Relaxed structures: Pb2SeTe

In Pb2SeTe, every Pb atom was replaced by Cd, Sn or Hg. Each began in the structure of Pb2SeTe, and the atoms and the lattice relaxed within its symmetry.

Sn2SeTe (Pmc21), relaxed in PBEsol (VASP):
{"group": "Pmc2_1", "cell": {"a": 4.289, "b": 6.324, "c": 8.313}, "sites": [["Se", "2b", 0.5, 0.1237, 0.832], ["Sn", "2a", 0, 0.0415, 0.5244], ["Sn", "2b", 0.5, 0.4719, 0.4545], ["Te", "2a", 0, 0.3765, 0.1891]]}

Hg2SeTe (Pmc21), relaxed in PBEsol (VASP):
{"group": "Pmc2_1", "cell": {"a": 4.479, "b": 7.73, "c": 7.34}, "sites": [["Hg", "2a", 0, 0.1747, 0.9249], ["Hg", "2b", 0.5, 0.3433, 0.451], ["Se", "2b", 0.5, 0.336, 0.8142], ["Te", "2a", 0, 0.1715, 0.3099]]}

Hg2SeTe (Pmc21), held on the lattice of Pb2SeTe, relaxed in PBEsol (VASP):
{"group": "Pmc2_1", "cell": {"a": 4.341, "b": 7.539, "c": 7.837}, "sites": [["Hg", "2a", 0, 0.1689, 0.9231], ["Hg", "2b", 0.5, 0.3324, 0.4705], ["Se", "2b", 0.5, 0.3431, 0.8099], ["Te", "2a", 0, 0.1765, 0.2965]]}
